Relaxed structures: BaAgBi

Films of BaAgBi with (11-20) faces were cut to different thicknesses. Each has the bulk's composition, and bare surfaces. The in-plane lattice was held at the bulk's, and all atoms relaxed.

The (11-20) surface of BaAgBi (P63/mmc), 4.9 Å film, relaxed in r2SCAN:
12
Lattice="9.3472 0 0 0 8.6316 0 0 0 15.4611" pbc="T T F"
Bi 2.337 1.54 6.389
Bi 7.01 7.092 6.389
Ag 7.01 1.262 6.714
Ba 0 4.316 6.736
Ba 4.674 4.316 6.736
Ag 2.337 7.369 6.714
Ba 0 0 8.725
Ba 4.674 0 8.725
Ag 2.337 3.053 8.747
Ag 7.01 5.578 8.747
Bi 7.01 2.776 9.072
Bi 2.337 5.856 9.072

The (11-20) surface of BaAgBi (P63/mmc), 7.4 Å film, relaxed in r2SCAN:
18
Lattice="9.3472 0 0 0 8.6316 0 0 0 17.9222" pbc="T T F"
Bi 2.337 1.664 6.285
Bi 7.01 6.968 6.285
Ba 0 4.316 6.624
Ba 4.674 4.316 6.624
Ag 7.01 1.049 6.839
Ag 2.337 7.582 6.839
Ba 0 0 8.961
Ba 4.674 0 8.961
Ag 2.337 2.644 8.961
Bi 7.01 2.987 8.961
Bi 2.337 5.644 8.961
Ag 7.01 5.988 8.961
Ag 7.01 1.049 11.083
Ag 2.337 7.582 11.083
Ba 0 4.316 11.298
Ba 4.674 4.316 11.298
Bi 2.337 1.664 11.637
Bi 7.01 6.968 11.637

The (11-20) surface of BaAgBi (P63/mmc), 9.8 Å film, relaxed in r2SCAN:
24
Lattice="9.3472 0 0 0 8.6316 0 0 0 20.3834" pbc="T T F"
Bi 2.337 1.633 6.339
Bi 7.01 6.999 6.339
Ba 0 4.316 6.625
Ba 4.674 4.316 6.625
Ag 7.01 1.101 6.757
Ag 2.337 7.53 6.757
Ba 0 0 8.901
Ba 4.674 0 8.901
Ag 2.337 2.78 8.939
Bi 7.01 2.927 8.917
Bi 2.337 5.705 8.917
Ag 7.01 5.852 8.939
Ag 7.01 1.536 11.444
Ag 2.337 7.096 11.444
Bi 2.337 1.389 11.466
Ba 0 4.316 11.483
Ba 4.674 4.316 11.483
Bi 7.01 7.243 11.466
Ag 2.337 3.215 13.626
Ag 7.01 5.417 13.626
Ba 0 0 13.759
Ba 4.674 0 13.759
Bi 7.01 2.683 14.045
Bi 2.337 5.949 14.045

The (11-20) surface of BaAgBi (P63/mmc), 9.8 Å film, relaxed in r2SCAN+D3(BJ):
24
Lattice="9.2035 0 0 0 8.5895 0 0 0 20.3834" pbc="T T F"
Bi 2.301 1.609 6.335
Bi 6.903 6.981 6.335
Ba 0 4.295 6.613
Ba 4.602 4.295 6.613
Ag 6.903 1.123 6.751
Ag 2.301 7.467 6.751
Ba 0 0 8.905
Ba 4.602 0 8.905
Ag 2.301 2.762 8.936
Bi 6.903 2.92 8.927
Bi 2.301 5.67 8.927
Ag 6.903 5.827 8.936
Ag 6.903 1.532 11.448
Ag 2.301 7.057 11.448
Bi 2.301 1.375 11.457
Ba 0 4.295 11.478
Ba 4.602 4.295 11.478
Bi 6.903 7.214 11.457
Ag 2.301 3.172 13.632
Ag 6.903 5.417 13.632
Ba 0 0 13.771
Ba 4.602 0 13.771
Bi 6.903 2.686 14.048
Bi 2.301 5.903 14.048
